Ta2MoAlN2 (P4/nmm)

The starting structure is that of TaMoN (P4/nmm), with 1/2 of the Mo replaced by Al in one ordered arrangement.

How was it computed?
Structure relaxed by PBEsol in our DFT code. Relaxed separately: the hybrid HSE06 (our DFT code).

Computing times, on virtual CPUs of a shared Intel Xeon server
Method | k-points | One run
PBEsol (our DFT code) | 11×11×2 | 56 s on 1 CPU
r2SCAN (our DFT code) | 11×11×2 | 63 s on 1 CPU
OFR2 (VASP) | 11×11×2 | not given
HSE06 (our DFT code) | 10×10×2 | 2.1 min on 4 CPUs
HSE03 (our DFT code) | 10×10×2 | 2.1 min on 4 CPUs
PBEsol+DMFT (w2dynamics) | 12×12×2 | not given
One run is the wall time to compute the 12-atom cell from scratch, at fixed geometry with those k-points, plus any analysis of its bands, orbitals and charges, which differs between methods. DMFT's k-points and times are for primitive cells, which can have fewer atoms, and one run covers its bands and all the iterations of its loop.

The resistivity is only the part that phonons cause in a perfect, ordered crystal, by the Boltzmann equation with harmonic phonons and no thermal expansion. In tests, half of 74 compounds measured 1.1 to 2 times r2SCAN's value, or 1.2 to 2.1 times PBEsol's, in part from their defects. A quarter measured more, carbides often several times as much, and a few about a third less than was computed. Spin-orbit coupling is left out, and can matter with Ta: in tests with Ta, W, Re, Ir and Pt, leaving it out put the resistivity 4 to 36% low. The mean over directions is the inverse of the mean conductivity, and is near a polycrystal's value. HSE06 tends to make a metal's bands too wide and its moments too large, so a GGA is often nearer to measurement.

Where are the atoms?
The crystal is tetragonal (P4/nmm). Its primitive cell in extended XYZ format, in Å:
12
Lattice="3.0554 0 0 0 3.0554 0 0 0 15.5234" pbc="T T T"
N 0 1.528 2.967
N 1.528 0 4.824
N 0 1.528 10.7
N 1.528 0 12.556
Al 0 1.528 0.772
Al 1.528 0 14.751
Mo 1.528 0 7.006
Mo 0 1.528 8.517
Ta 0 1.528 5.155
Ta 1.528 0 2.529
Ta 0 1.528 12.994
Ta 1.528 0 10.368

What does the calculation predict?
Formation energy (eV/atom): PBEsol gives −0.758, HSE06 gives −0.708
Volume per atom (Å³): PBEsol gives 12.08, HSE06 gives 12.10
Resistivity from phonons at 300 K (mean over directions), in μΩ cm: PBEsol gives 22.3
Bulk modulus (GPa): PBEsol gives 250

It has no band gap in PBEsol. It has none in HSE06 or HSE03 either. Dynamical mean-field theory (PBEsol+DMFT in w2dynamics; U = 3.7 eV and J = 0.53 eV on Mo d; a static U of 6 eV on N p) describes the paramagnet at 600 K. Such results depend on U and J, and some true Mott insulators stay metals. The paramagnet is a Fermi liquid. It has a mass enhancement of 1.0 and no large unscreened d moment.

What is known of its stability?
At 0 K, PBEsol finds no imaginary vibration in a supercell of 384 atoms.